Relaxed structures: Hg8S3Se3Te2

In Hg8S3Se3Te2, one Se atom in 9 (site 3 of 3) was replaced by As or Br. All runs used one cell of 48 atoms, in which the atoms and the lattice relaxed.

As substituting for Se (site 3 of 3) in Hg8S3Se3Te2 (P3m1), 1 in 9, relaxed in LDA:
{"group": "P31m", "cell": {"a": 7.388, "c": 28.229}, "sites": [["As", "1a", 0, 0, 0.5912], ["Hg", "1a", 0, 0, 0.0013], ["Hg", "1a", 0, 0, 0.2423], ["Hg", "1a", 0, 0, 0.5021], ["Hg", "1a", 0, 0, 0.7437], ["Hg", "2b", "1/3", "2/3", 0.001], ["Hg", "2b", "1/3", "2/3", 0.2413], ["Hg", "2b", "1/3", "2/3", 0.4978], ["Hg", "2b", "1/3", "2/3", 0.7466], ["Hg", "3c", 0, 0.3233, 0.6193], ["Hg", "3c", 0, 0.3335, 0.1262], ["Hg", "3c", 0, 0.665, 0.3835], ["Hg", "3c", 0, 0.6692, 0.8871], ["S", "3c", 0, 0.3329, 0.2156], ["S", "3c", 0, 0.6655, 0.4708], ["S", "3c", 0, 0.667, 0.9756], ["Se", "1a", 0, 0, 0.0943], ["Se", "2b", "1/3", "2/3", 0.0941], ["Se", "2b", "1/3", "2/3", 0.5909], ["Se", "3c", 0, 0.3362, 0.7144], ["Te", "1a", 0, 0, 0.3408], ["Te", "1a", 0, 0, 0.8435], ["Te", "2b", "1/3", "2/3", 0.3399], ["Te", "2b", "1/3", "2/3", 0.8453]]}

Br substituting for Se (site 3 of 3) in Hg8S3Se3Te2 (P3m1), 1 in 9, relaxed in LDA:
{"group": "P31m", "cell": {"a": 7.443, "c": 28.146}, "sites": [["Br", "1a", 0, 0, 0.5915], ["Hg", "1a", 0, 0, 0.0021], ["Hg", "1a", 0, 0, 0.2398], ["Hg", "1a", 0, 0, 0.4874], ["Hg", "1a", 0, 0, 0.7473], ["Hg", "2b", "1/3", "2/3", 0.0013], ["Hg", "2b", "1/3", "2/3", 0.2409], ["Hg", "2b", "1/3", "2/3", 0.49], ["Hg", "2b", "1/3", "2/3", 0.7501], ["Hg", "3c", 0, 0.3341, 0.126], ["Hg", "3c", 0, 0.3721, 0.6256], ["Hg", "3c", 0, 0.6679, 0.3801], ["Hg", "3c", 0, 0.6692, 0.8882], ["S", "3c", 0, 0.3338, 0.216], ["S", "3c", 0, 0.6673, 0.9767], ["S", "3c", 0, 0.6676, 0.4704], ["Se", "1a", 0, 0, 0.0955], ["Se", "2b", "1/3", "2/3", 0.0949], ["Se", "2b", "1/3", "2/3", 0.5861], ["Se", "3c", 0, 0.3348, 0.7167], ["Te", "1a", 0, 0, 0.3394], ["Te", "1a", 0, 0, 0.8453], ["Te", "2b", "1/3", "2/3", 0.3403], ["Te", "2b", "1/3", "2/3", 0.8475]]}
